Crystal record: La2OSeS (Pmn21)

This crystal was built from La2OS2 (Pnma) by replacing 50% of the S by Se in an ordered pattern.

How was it computed?
VASP relaxed the cell in PBEsol, with PBE PAW potentials (O, S, Se, La), a 520 eV cutoff, Gaussian smearing of 0.02 eV. That geometry also served for the hybrid HSE06@PBE (GPAW).

Computing times, on virtual CPUs of a shared server
Method | k-points | One run
PBEsol (VASP) | 1×5×3 | not given
LAK (VASP) | 1×5×3 | not given
HSE06@PBE (GPAW) | 1×3×2 | 12 min on 8 CPUs
One run is the wall time to compute the 20-atom cell from scratch, at fixed geometry with those k-points, plus any analysis of its bands, orbitals and charges, which differs between methods.

The formation energy's elemental references include the S8 molecule.

Where are the atoms?
The crystal is orthorhombic (Pmn21). Its primitive cell in POSCAR format:
La2OSeS
1.0
15.9103 0 0
0 4.0973 0
0 0 7.1523
O S Se La
4 4 4 8
Direct
0.0266 0.75 0.8684
0.4734 0.25 0.3684
0.5407 0.75 0.636
0.9593 0.25 0.136
0.0923 0.25 0.515
0.4077 0.75 0.015
0.6704 0.25 0.4597
0.8296 0.75 0.9597
0.1714 0.25 0.0476
0.3286 0.75 0.5476
0.6248 0.25 0.998
0.8752 0.75 0.498
0.0281 0.75 0.2073
0.1614 0.75 0.7466
0.3386 0.25 0.2466
0.4719 0.25 0.7073
0.5446 0.75 0.2971
0.6861 0.75 0.7245
0.8139 0.25 0.2245
0.9554 0.25 0.7971

What does the calculation predict?
Property | PBEsol | HSE06@PBE
Band gap (eV) | 1.84 | 2.99
Formation energy (eV/atom) | −2.671 | n/a
Volume per atom (Å³) | 23.31 | n/a

In PBEsol the gap is direct; the valence edge is mainly Se p and S p; the conduction edge is mainly La d and La f.

What is known of its stability?
At 0 K, the machine-learned potential SevenNet-l3i5 finds no imaginary vibration in a supercell of 40 atoms. Its PBEsol energy of mixing from La2OS2 and La2OSe2 in the Pnma structure is −5 meV/atom.